Tetragonal ErCr4Tl8 from first principles

The starting structure is that of LaCr4Al8 (I4/mmm), with La replaced by Er, and Al replaced by Tl.

VASP relaxed the atoms and the lattice in PBE, with PBE PAW potentials (Cr_pv, Er_3, Tl_d), a 520 eV cutoff, Gaussian smearing of 0.1 eV and 4×3×3 k-points along the computed cell's own vectors. The spins are collinear and spin–orbit coupling is left out, so no moment has an orbital part. An atom's moment is the part within a sphere round it, so the atoms' moments needn't add up to the cell's. In a test, such moments on V to Ni lay typically 0.2 to 0.4 μB from measured ordered moments. In a test, a search of spin orders like the one below ended with antiparallel spins for three in four known antiferromagnets, and with parallel ones for seven in eight ferromagnets.

Computing times, on virtual CPUs of a shared Intel Xeon server
Method | k-points | Work | Runs | Total CPU time
PBE (VASP) | 4×3×3 | 1 cell of 26 atoms, relaxed | 11 | 16 h
A total includes any relaxation, mostly from another method's geometry, and further runs for band edges, spin states, other properties or references, whose cells and meshes can differ.

A machine-learned potential finds that the relaxed structure, once disturbed, distorts and gains about 12 meV per atom or more. The 4f electrons of Er are frozen in the core, as in Er³⁺, so no computed moment includes theirs. By Hund's rules the free ion has 9 μB, from spin and orbit together, and a crystal's field can lower that. The PBE formation energy is against the pure elements, each relaxed by the same method, and has no fitted corrections. In a test on known compounds, such values lay typically 0.05 eV per atom from measured enthalpies, and over 0.18 in one case of ten.

The crystal is tetragonal (I4/mmm). Its 26-atom cell in POSCAR format:
ErCr4Tl8
1.0
0 0 5.9066
0 10.2773 0
-10.2773 0 0
Cr Er Tl
8 2 16
Direct
0.75 0.25 0.75
0.25 0.25 0.75
0.25 0.75 0.75
0.25 0.25 0.25
0.25 0.75 0.25
0.75 0.75 0.25
0.75 0.25 0.25
0.75 0.75 0.75
0 0 0
0.5 0.5 0.5
0 0.3336 0
0 0.6664 0
0 0 0.3336
0 0 0.6664
0 0.2859 0.5
0.5 0.2141 0
0.5 0 0.7859
0 0.5 0.7141
0.5 0.8336 0.5
0.5 0.1664 0.5
0.5 0.5 0.8336
0.5 0.5 0.1664
0.5 0.7859 0
0 0.7141 0.5
0 0.5 0.2859
0.5 0 0.2141

Spin moments in μB, without the 4f electrons of Er, in the same order of atoms:
PBE: 3.63 −3.63 3.63 3.63 −3.63 3.63 −3.63 −3.63 0.00 0.00 0.00 0.00 0.00 0.00 0.00 0.00 0.00 0.00 0.00 0.00 0.00 0.00 0.00 0.00 0.00 0.00

Net spin moment of the 26-atom cell, without the 4f electrons of Er: PBE gives 0.00 μB
Formation energy: PBE gives 0.407 eV/atom
Volume: PBE gives 23.99 Å³ per atom

In PBE the state given has antiparallel spins that cancel, and no gap or one of under 0.1 eV. Its spins started with sizes of 3 μB on Cr. The cell was doubled to hold this order. The crystal was first relaxed from a start with parallel spins, and two other patterns of signs were then tried at that geometry. The lower lay 56 meV per atom of Cr below the first state, so it was relaxed in its turn and is the one given. The first had parallel spins, with a net moment of 30.04 μB for this cell. An order that wasn't tried may lie lower. The relaxation kept the symmetry of the atoms and their starting spins. Any distortions of under 0.02 Å were then averaged out.

As the formation energy is positive, the crystal is unstable against its elements in this method.